Relaxed structures: LiBiCr4O8

A uniaxial stress strained LiBiCr4O8 along [100]. Positive strain is tensile. Indices refer to the conventional cell of the ordered crystal (I-4m2). On the cubic axes of the simpler crystal in which Li and Bi aren't told apart, [100] is of the type <110>. The atoms and the rest of the lattice relaxed, so that the only stress is the imposed one.

LiBiCr4O8 (I-4m2), +1.2% uniaxial strain along [100], spin-polarized, relaxed in PBEsol (VASP):
{"group": "Imm2", "cell": {"a": 6.07, "b": 6.165, "c": 8.296}, "sites": [["Bi", "2a", 0, 0, 0.9961], ["Cr", "4c", 0.2424, 0, 0.3808], ["Cr", "4d", 0, 0.2422, 0.6197], ["Li", "2b", 0, 0.5, 0.2504], ["O", "4c", 0.2041, 0.5, 0.6414], ["O", "4c", 0.2163, 0, 0.6191], ["O", "4d", 0, 0.216, 0.3824], ["O", "4d", 0, 0.2992, 0.8583]]}

LiBiCr4O8 (I-4m2), +2.4% uniaxial strain along [100], spin-polarized, relaxed in PBEsol (VASP):
{"group": "Imm2", "cell": {"a": 6.051, "b": 6.238, "c": 8.233}, "sites": [["Bi", "2a", 0, 0, 0.9922], ["Cr", "4c", 0.2425, 0, 0.381], ["Cr", "4d", 0, 0.2421, 0.62], ["Li", "2b", 0, 0.5, 0.2508], ["O", "4c", 0.2045, 0.5, 0.6398], ["O", "4c", 0.215, 0, 0.6213], ["O", "4d", 0, 0.2143, 0.3817], ["O", "4d", 0, 0.302, 0.8597]]}

LiBiCr4O8 (I-4m2), +3.6% uniaxial strain along [100], spin-polarized, relaxed in PBEsol (VASP):
{"group": "Imm2", "cell": {"a": 6.034, "b": 6.311, "c": 8.167}, "sites": [["Bi", "2a", 0, 0, 0.0118], ["Cr", "4c", 0.2425, 0, 0.6187], ["Cr", "4d", 0, 0.242, 0.3797], ["Li", "2b", 0, 0.5, 0.7492], ["O", "4c", 0.2048, 0.5, 0.3619], ["O", "4c", 0.2138, 0, 0.3763], ["O", "4d", 0, 0.2125, 0.6192], ["O", "4d", 0, 0.3045, 0.1386]]}

LiBiCr4O8 (I-4m2), +3.6% uniaxial strain along [100], other dimensions held, spin-polarized, relaxed in PBEsol (VASP):
{"group": "Imm2", "cell": {"a": 6.092, "b": 6.311, "c": 8.352}, "sites": [["Bi", "2a", 0, 0, 0.0081], ["Cr", "4c", 0.2428, 0, 0.6194], ["Cr", "4d", 0, 0.2418, 0.3794], ["Li", "2b", 0, 0.5, 0.7503], ["O", "4c", 0.2056, 0.5, 0.3596], ["O", "4c", 0.2132, 0, 0.3812], ["O", "4d", 0, 0.2117, 0.6152], ["O", "4d", 0, 0.3014, 0.1409]]}
